Magnetic moments of LiNi3O2F6 (P21/c)

The starting structure is that of LiV3O2F6 (P21/c), with V replaced by Ni.

VASP relaxed the atoms and the lattice in PBE+U, with PBE PAW potentials (Li_sv, O, F, Ni_pv), a 520 eV cutoff, Gaussian smearing of 0.05 eV, U = 6.2 eV on Ni d and 4×5×2 k-points along the computed cell's own vectors. r2SCAN was run once at that geometry, with no U, from the same starting spins. The spins are collinear and spin–orbit coupling is left out, so no moment has an orbital part. An atom's moment is the part within a sphere round it, so the atoms' moments needn't add up to the cell's. In a test, such moments on V to Ni lay typically 0.2 to 0.4 μB from measured ordered moments. In a test, a search of spin orders like the one below ended with antiparallel spins for three in four known antiferromagnets, and with parallel ones for seven in eight ferromagnets.

Computing times, on virtual CPUs of a shared Intel Xeon server
Method | k-points | Work | Runs | Total CPU time
PBE+U (VASP) | 4×5×2 | 1 cell of 24 atoms, relaxed | 15 | 35 h
r2SCAN (VASP) | 4×5×2 | 1 cell of 24 atoms, fixed geometry | 1 | 1.8 h
A total includes any relaxation, mostly from another method's geometry, and further runs for band edges, spin states, other properties or references, whose cells and meshes can differ.

In a metal, r2SCAN tends to overstate moments. The PBE+U formation energy is against the pure elements, each relaxed by the same method but with no U on Ni. It includes the fitted corrections of Wang et al. (2021) that the Materials Project uses: −0.687 eV for each O, −0.462 eV for each F and −2.541 eV for each Ni. In a test on known compounds, such values lay typically 0.05 eV per atom from measured enthalpies, and over 0.18 in one case of ten. It doesn't show whether the crystal is stable against other compounds.

The crystal is monoclinic, P21/c (No. 14), with a = 5.537 Å, b = 4.633 Å, c = 10.042 Å, β = 96.0°. These and the sites are of the conventional cell, and the computed one has 24 atoms.

Element | Site | Position | Spin moment in PBE+U (μB) | Spin moment in r2SCAN (μB)
Li | 2a | 0, 0, 0 | 0.00 | 0.00
O | 4e | 0.5253, 0.3188, 0.1671 | 0.59 | 0.60
F | 4e | 0.2752, 0.2941, 0.4249 | 0.07 | 0.10
F | 4e | 0.2385, 0.7082, 0.0738 | 0.05 | 0.10
F | 4e | 0.0299, 0.2036, 0.1773 | 0.09 | 0.11
Ni | 2d | 1/2, 0, 1/2 | 1.30 | 1.19
Ni | 4e | 0.7463, 0.0147, 0.2470 | 1.91 | 1.87

Property | Method and value
Net spin moment of the 24-atom cell | PBE+U gives 13.96 μB, r2SCAN gives 14.00 μB
Formation energy | PBE+U gives −1.896 eV/atom
Volume | PBE+U gives 10.68 Å³ per atom

In PBE+U the state given has parallel spins, and no gap or one of under 0.1 eV. Its spins started with sizes of 3 μB on Ni. The crystal was first relaxed from a start with parallel spins, and two other patterns of signs were then tried at that geometry. The first state is the one given. The nearest other had antiparallel spins that don't cancel, with a net moment of 6.00 μB for this cell, and lay 156 meV per atom of Ni above it. An order that wasn't tried may lie lower. The relaxation kept the symmetry of the atoms and their starting spins. Any distortions of under 0.02 Å were then averaged out.